Pr2GdNSe3 (Pnma)

The starting structure is that of Pr3NS3 (Pnma), with the Pr on one of its sites replaced by Gd, and S replaced by Se.

VASP relaxed the atoms and the lattice in PBE+U, with PBE PAW potentials (N, Se, Pr_3, Gd), a 520 eV cutoff, Gaussian smearing of 0.05 eV, U = 6 eV on Gd f and 2×6×2 k-points along the computed cell's own vectors. The spins are collinear and spin–orbit coupling is left out, so no moment has an orbital part. An atom's moment is the part within a sphere round it, so the atoms' moments needn't add up to the cell's. In a test, a search of spin orders like the one below ended with antiparallel spins for three in four known antiferromagnets, and with parallel ones for seven in eight ferromagnets.

Computing times, on virtual CPUs of a shared server
Method | k-points | Work | Runs | Total CPU time
PBE+U (VASP) | 2×6×2 | 1 cell of 28 atoms, relaxed | 4 | 16 h
A total includes any relaxation, mostly from another method's geometry, and further runs for band edges, spin states, other properties or references, whose cells and meshes can differ.

The 4f electrons of Pr are frozen in the core, as in Pr³⁺, so no computed moment includes theirs. By Hund's rules the free ion has 3.2 μB, from spin and orbit together, and a crystal's field can lower that. The PBE+U formation energy is against the pure elements, each relaxed by the same method. It includes the fitted corrections of Wang et al. (2021) that the Materials Project uses: −0.361 eV for each N and −0.472 eV for each Se. In a test on known compounds, such values lay typically 0.05 eV per atom from measured enthalpies, and over 0.18 in one case of ten. It doesn't show whether the crystal is stable against other compounds.

The crystal is orthorhombic, Pnma (No. 62), with a = 12.963 Å, b = 4.131 Å, c = 13.452 Å. These and the sites are of the conventional cell, and the computed one has 28 atoms.

Element | Site | Position | Spin moment in PBE+U, without the 4f electrons of Pr (μB)
N | 4c | 0.0389, 1/4, 0.7937 | −0.03
Se | 4c | 0.3698, 1/4, 0.4944 | 0.00
Se | 4c | 0.2803, 1/4, 0.1835 | −0.02
Se | 4c | 0.0922, 1/4, 0.3945 | −0.02
Pr | 4c | 0.0441, 1/4, 0.1530 | 0.00
Pr | 4c | 0.2087, 1/4, 0.8592 | 0.00
Gd | 4c | 0.0645, 1/4, 0.6327 | 6.86

Property | Method and value
Net spin moment of the 28-atom cell, without the 4f electrons of Pr | PBE+U gives 28.00 μB
Formation energy | PBE+U gives −2.062 eV/atom
Volume | PBE+U gives 25.73 Å³ per atom

In PBE+U the state given has parallel spins, and a gap at the computed k-points. Its spins started with sizes of 7 μB on Gd. The crystal was first relaxed from a start with parallel spins, and two other patterns of signs were then tried at that geometry. The first state is the one given. The nearest other had antiparallel spins that cancel, and lay within 1 meV per atom of Gd of it, above or below. So small a difference leaves the true order open. The relaxation kept the symmetry of the atoms and their starting spins. Any distortions of under 0.02 Å were then averaged out.